Computed properties of Cu4SnGeS2Te4 (Pmn21)

Cu4SnGeS2Te4 was derived from Cu2GeSTe2 (Imm2) by making a 2 + 2 superlattice of Ge and Sn (010) planes (on the ordered crystal's own axes).

Method
We optimised the atoms and lattice with plane-wave r2SCAN in our DFT code, keeping the symmetry. For comparison we relaxed it with the hybrid HSE06 (our DFT code), PBEsol (our DFT code) and the machine-learned potential PET-OMat-S.

Computing times, on virtual CPUs of a shared AMD EPYC server
Method | k-points | One run
r2SCAN (our DFT code) | 8×6×2 | 5.7 min on 4 CPUs
r2SCAN (VASP) | 8×6×2 | not given
PBEsol (our DFT code) | 8×6×2 | 2.8 min on 4 CPUs
HSE06 (our DFT code) | 8×6×2 | 3.9 min on 16 CPUs
PET-OMat-S | n/a | under 1 s on 1 CPU
One run is the wall time to compute the 24-atom cell from scratch, at fixed geometry with those k-points, plus any analysis of its bands, orbitals and charges, which differs between methods.

The formation energy's elemental references include the S8 molecule. HSE06 tends to make a metal's bands too wide and its moments too large, so a GGA is often nearer to measurement. The density of states is a broadened average over interpolated bands, and can be 20% or more from the value at the Fermi level itself.

Properties
Property | r2SCAN | HSE06 | PBEsol | PET-OMat-S
Formation energy (eV/atom) | −0.206 | −0.242 | −0.149 | −0.169
Volume per atom (Å³) | 24.69 | 24.88 | 24.08 | 25.29
Bulk modulus (GPa) | n/a | n/a | n/a | 53
Density of states within 0.4 eV of E_F (states/eV per atom) | 0.27 | 0.14 | 0.29 | n/a

It has no band gap in r2SCAN, and the states at the Fermi level are mainly Te p and Cu d. It has none in HSE06 either.

Stability
At 0 K, PET-OMat-S finds no imaginary vibration in a supercell of 48 atoms.

Structure
The crystal is orthorhombic, Pmn21 (No. 31), with a = 4.218 Å, b = 24.840 Å, c = 5.655 Å. Its sites are S 2a (0, 0.1284, 0.800), 2a (0, 0.6218, 0.760); Cu 2a (0, 0.0498, 0.004), 2a (0, 0.5485, 0.000), 2a (0, 0.2077, 0.002), 2a (0, 0.6942, 0.002); Sn 2a (0, 0.8722, 0.038); Ge 2a (0, 0.3779, 0.042); Te 2a (0, 0.9632, 0.752), 2a (0, 0.4609, 0.755), 2a (0, 0.2945, 0.755), 2a (0, 0.7815, 0.752).